Tetragonal Ba2InPO6 from first principles

Ba2InPO6 was derived from Ba2InVO6 (P4/mmm; itself made from BaSnO3 by substitution) by replacing V by P.

PBE: plane-wave DFT (VASP), gave the structure
PET-OMAD-S: machine-learned potential, relaxed for itself

Computing times, on virtual CPUs of a shared server
Method | k-points | One run
PBE (VASP) | 7×7×4 | 2.5 min on 1 CPU
PET-OMAD-S | n/a | under 1 s on 1 CPU
One run is the wall time to compute the 10-atom cell from scratch, at fixed geometry with those k-points, plus any analysis of its bands, orbitals and charges, which differs between methods.

A machine-learned potential finds that this structure, once disturbed, distorts and gains at least 374 meV per atom. The formation energy's elemental references include orthorhombic P.

The crystal is tetragonal (P4/mmm). Its primitive cell in extended XYZ format, in Å:
10
Lattice="4.1274 0 0 0 4.1274 0 0 0 8.0995" pbc="T T T"
O 2.064 0 0
O 0 2.064 0
O 0 0 1.574
O 2.064 0 4.05
O 0 2.064 4.05
O 0 0 6.526
P 0 0 0
In 0 0 4.05
Ba 2.064 2.064 1.949
Ba 2.064 2.064 6.151

In has 6 O at 2.06 to 2.48 Å; P has 6 O at 1.57 to 2.06 Å.

Band gap (eV): PBE gives 0.12
Formation energy (eV/atom): PBE gives −2.039
Volume per atom (Å³): PBE gives 13.80, PET-OMAD-S gives 13.12
Bulk modulus (GPa): PET-OMAD-S gives 123

At 0 K, PET-OMAD-S finds it unstable, with imaginary vibration at the zone centre (down to 617i cm⁻¹).